Relaxed structures: Sc2In2Al3N7

The amount of P in Sc2In2Al3N7 was varied, by putting it in place of one N atom (next to 3 Al and 3 Sc) in cells of 42 and 14 atoms. In each cell the atoms and the lattice relaxed.

P substituting for N (next to 3 Al and 3 Sc) in Sc2In2Al3N7 (R-3m), 4.76% P, relaxed in r2SCAN (VASP):
42
Lattice="-4.6953 -2.7108 -0.0002 -0.0001 5.4216 -0.0002 1.564 -0.903 -17.8353" pbc="T T T"
P -0.001 3.615 -16.823
N -3.132 -1.806 -16.703
N -1.567 0.904 -16.703
Sc -3.071 -0.034 -15.243
Sc -0.002 0.072 -15.243
Sc -1.628 2.676 -15.244
N -1.565 -0.904 -13.99
N -3.134 1.807 -13.99
N -0.002 1.81 -13.989
In -3.132 -1.806 -12.559
In -1.566 0.904 -12.559
In -0.001 3.615 -12.594
N -3.134 0.002 -11.164
N -0.002 -0.002 -11.164
N -1.565 2.714 -11.164
Al -1.562 -0.905 -10.036
Al -3.135 1.805 -10.035
Al -0.001 1.812 -10.035
N -3.133 -1.807 -8.918
N -1.567 0.906 -8.918
N 0 3.614 -8.918
Al -3.129 -0.001 -7.735
Al 0 0.001 -7.734
Al -1.566 2.71 -7.735
N -1.567 -0.903 -6.672
N -3.132 1.808 -6.662
N -0.002 1.808 -6.662
In -3.123 -1.805 -5.203
In -1.564 0.896 -5.203
In -0.005 3.617 -5.204
N -3.116 -0.008 -3.835
N -0.012 -0.009 -3.835
N -1.564 2.725 -3.835
Sc -3.129 1.806 -2.578
Sc 0.001 1.807 -2.577
Sc -1.564 -0.904 -2.428
N -3.176 -1.835 -1.257
N -1.564 0.957 -1.257
N 0.047 3.587 -1.257
Al -4.468 -2.579 -0.045
Al -3.359 0.132 -0.044
Al -1.566 2.448 -0.045

P substituting for N (next to 3 Al and 3 Sc) in Sc2In2Al3N7 (R-3m), 4.76% P, relaxed in PBEsol (VASP):
42
Lattice="-4.6864 -2.704 -0.001 -0.0015 5.4106 -0.001 1.5571 -0.899 -17.7683" pbc="T T T"
P -0.006 3.61 -16.758
N -3.129 -1.8 -16.631
N -1.567 0.905 -16.631
Sc -3.067 -0.033 -15.191
Sc -0.006 0.076 -15.189
Sc -1.632 2.673 -15.19
N -1.566 -0.899 -13.954
N -3.134 1.806 -13.955
N -0.006 1.81 -13.954
In -0.006 3.61 -12.563
In -3.13 -1.8 -12.527
In -1.568 0.905 -12.527
N -3.132 0.005 -11.13
N -0.007 0.001 -11.129
N -1.567 2.711 -11.13
Al -1.562 -0.902 -10.006
Al -3.131 1.804 -10.006
Al -0.003 1.809 -10.005
N -3.131 -1.801 -8.884
N -1.567 0.907 -8.884
N -0.004 3.609 -8.883
Al -3.124 0 -7.702
Al 0 0.001 -7.701
Al -1.564 2.705 -7.702
N -1.564 -0.9 -6.639
N -3.127 1.806 -6.63
N -0.002 1.804 -6.629
In -3.118 -1.8 -5.172
In -1.562 0.895 -5.172
In -0.006 3.61 -5.173
N -3.111 -0.007 -3.804
N -0.013 -0.008 -3.803
N -1.563 2.721 -3.804
Sc -3.125 1.805 -2.566
Sc -0.001 1.804 -2.566
Sc -1.562 -0.901 -2.415
N -3.166 -1.824 -1.259
N -1.565 0.949 -1.259
N 0.039 3.584 -1.258
Al -3.349 0.13 -0.051
Al -4.458 -2.575 -0.048
Al -1.56 2.444 -0.048

P substituting for N (next to 3 Al and 3 Sc) in Sc2In2Al3N7 (R-3m), 14.3% P, relaxed in r2SCAN (VASP):
14
Lattice="-3.142 0 0 1.571 -2.721 0 1.571 0.907 18.5596" pbc="T T T"
P -1.571 -0.907 1.175
Sc 0 -1.814 3.022
N 0 0 4.274
In -1.571 -0.907 5.667
N 0 -1.814 7.102
Al 0 0 8.197
N 1.571 -0.907 9.35
Al 0 -1.814 10.497
N 0 0 11.598
In 1.571 -0.907 13.027
N 0 -1.814 14.424
Sc 0 0 15.691
N 1.571 -0.907 17.059
Al 0 -1.814 18.115

P substituting for N (next to 3 Al and 3 Sc) in Sc2In2Al3N7 (R-3m), 14.3% P, relaxed in PBEsol (VASP):
14
Lattice="-3.1178 0 0 1.5589 -2.7001 0 1.5589 0.9 18.6829" pbc="T T T"
P -1.559 -0.9 1.191
Sc 0 -1.8 3.09
N 0 0 4.318
In -1.559 -0.9 5.732
N 0 -1.8 7.169
Al 0 0 8.267
N 1.559 -0.9 9.418
Al 0 -1.8 10.573
N 0 0 11.668
In 1.559 -0.9 13.107
N 0 -1.8 14.509
Sc 0 0 15.758
N 1.559 -0.9 17.158
Al 0 -1.8 18.164
